Crystal record: MgCoAsCl (P3m1)

MgCoAsCl was built from MgZnAsCl (P3m1; itself made from MgSe by substitution) by replacing Zn by Co.

PBEsol: plane-wave DFT (VASP), gave the structure
SCAN: meta-GGA DFT (VASP), at the PBEsol geometry

Computing times, on virtual CPUs of a shared Intel Xeon server
Method | k-points | One run
PBEsol (VASP) | 11×11×7 | 2 min on 1 CPU
SCAN (VASP) | 11×11×7 | 19 min on 1 CPU
HSE06 (VASP) | 6×6×4 | 6.1 min on 12 CPUs
One run is the wall time to compute the 4-atom cell from scratch, at fixed geometry with those k-points, plus any analysis of its bands, orbitals and charges, which differs between methods.

The cell's proportions changed by 39% as it relaxed. A machine-learned potential finds that this structure, once disturbed, distorts and gains at least 262 meV per atom. The Fermi velocity is from interpolated bands, which at times puts it 10 to 20% too low. The density of states is a broadened average over interpolated bands, and can be 20% or more from the value at the Fermi level itself. Bulk MgCoAsCl was computed with parallel spins. At its relaxed geometry under PBEsol, the lower of two antiparallel starts ends within 15 meV per magnetic atom, so the true order is left open.

The crystal is trigonal, P3m1 (No. 156), with a = 3.627 Å, c = 7.150 Å. Its sites are Mg 1a (0, 0, 0.036); Cl 1a (0, 0, 0.380); Co 1b (1/3, 2/3, 0.510); As 1b (1/3, 2/3, 0.824).

Property | PBEsol | SCAN
Formation energy (eV/atom) | −0.043 | n/a
Spin moment per atom (μB) | 0.46 | 0.43
Volume per atom (Å³) | 20.36 | n/a
Density of states at E_F (states/eV per atom) | 0.77 | 0.26
Mean Fermi velocity (10⁵ m/s) | 2.7 | 6.0

It has no band gap in PBEsol, and the states at the Fermi level are mainly Co d. Local-orbital LDA in the program SIESTA has no result, as it relaxes the parent to another structure. The machine-learned potential PET-OMat-S has no result, as it relaxes the crystal to another structure.